Relaxed structures: AlBNP

The amount of Sn in AlBNP was varied, by putting it in place of one Al atom in cells of 36 and 16 atoms. In each cell the atoms and the lattice relaxed.

AlBNP (P-6m2), relaxed in PBE+D3(BJ) (GPAW):
{"group": "P-6m2", "cell": {"a": 3.163, "c": 6.483}, "sites": [["Al", "1a", 0, 0, 0], ["B", "1b", 0, 0, 0.5], ["N", "1e", "2/3", "1/3", 0], ["P", "1d", "1/3", "2/3", 0.5]]}

Sn substituting for Al in AlBNP (P-6m2), 11.1% Sn, relaxed in PBE+D3(BJ) (GPAW):
{"group": "R3m", "cell": {"a": 9.538, "c": 19.188}, "sites": [["Al", "3a", 0, 0, 0.3344], ["Al", "3a", 0, 0, 0.6661], ["Al", "18c", 0.0016, 0.3388, 0.0021], ["B", "3a", 0, 0, 0.1663], ["B", "3a", 0, 0, 0.5026], ["B", "3a", 0, 0, 0.8415], ["B", "18c", 0.0003, 0.3336, 0.8333], ["N", "9b", 0.2151, 0.4303, 0.6665], ["N", "9b", 0.2208, 0.1104, 0.6689], ["N", "9b", 0.2219, 0.111, 0.3345], ["P", "9b", 0.11, 0.555, 0.4958], ["P", "9b", 0.111, 0.2219, 0.1663], ["P", "9b", 0.1111, 0.2222, 0.5016], ["Sn", "3a", 0, 0, 0.9757]]}

Sn substituting for Al in AlBNP (P-6m2), 25% Sn, relaxed in PBE+D3(BJ) (GPAW):
{"group": "P3m1", "cell": {"a": 6.394, "c": 6.319}, "sites": [["Al", "3d", 0.1649, 0.3298, 0.0135], ["B", "1c", "2/3", "1/3", 0.5251], ["B", "3d", 0.1663, 0.3327, 0.5], ["N", "1a", 0, 0, 0.0024], ["N", "3d", 0.0152, 0.5076, 0.0073], ["P", "1b", "1/3", "2/3", 0.5012], ["P", "3d", 0.3318, 0.1659, 0.4863], ["Sn", "1c", "2/3", "1/3", 0.9171]]}
